Monoclinic Ag2ZnTiS3Te from first principles

This crystal was modelled from Ag2ZnSnS3Te (Cm) by replacing Sn by Ti.

Structure relaxed by r2SCAN in our DFT code. Relaxed separately: the hybrid HSE06 (our DFT code) and PBEsol (our DFT code).

Computing times, on virtual CPUs of a shared AMD EPYC server
Method | k-points | One run
r2SCAN (our DFT code) | 5×5×4 | 72 s on 1 CPU
PBEsol (our DFT code) | 5×5×4 | 40 s on 1 CPU
r2SCAN+rVV10 (VASP) | 5×5×4 | not given
HSE06 (our DFT code) | 3×3×2 | 60 s on 1 CPU
MN15 (VASP) | 3×3×2 | not given
One run is the wall time to compute the 8-atom cell from scratch, at fixed geometry with those k-points, plus any analysis of its bands, orbitals and charges, which differs between methods. Semilocal runs correct the energies, forces and stresses of HSE06 (our DFT code) and MN15 (VASP) for a coarse k-mesh, and a single run's time leaves them out.

Spin-orbit coupling is left out of the properties listed below, though the crystal holds Te. The formation energy's elemental references include the S8 molecule. The HSE06 k-mesh is coarse, which can put its gap about 0.05 eV off.

data_Ag2ZnTiS3Te
_symmetry_space_group_name_H-M 'Cm'
_symmetry_Int_Tables_number 8
_cell_length_a 8.109
_cell_length_b 7.82
_cell_length_c 7.201
_cell_angle_alpha 90
_cell_angle_beta 124.06
_cell_angle_gamma 90
loop_
_atom_site_label
_atom_site_fract_x
_atom_site_fract_y
_atom_site_fract_z
S1 0.1494 0 0.3263
S2 0.1229 0.2485 0.7489
Zn1 0.4988 0 0.5301
Ag1 0.4993 0.2932 0.9983
Ti1 0.0279 0 0.5439
Te1 0.6378 0 0.2741

Property | r2SCAN | HSE06 | PBEsol
Band gap (eV) | 0.60 | 1.30 | 0.28
Formation energy (eV/atom) | −0.709 | −0.696 | −0.555
Volume per atom (Å³) | 23.64 | 24.04 | 22.70
Bulk modulus (GPa) | n/a | n/a | 58
Harmonic-mean electron mass (m_e) | 1.297 | 1.223 | n/a

In r2SCAN the gap is indirect; the valence edge is mainly S p and Te p; the conduction edge is mainly Ti d. MN15 typically makes a semiconductor's gap 1.1 eV too wide. The hybrid MN15 in the program VASP disagrees on the band gap, giving 2.95 eV. TM in the program VASP has no result, as its relaxation didn't settle in 14 steps.

At 0 K, r2SCAN finds no imaginary vibration at the zone centre.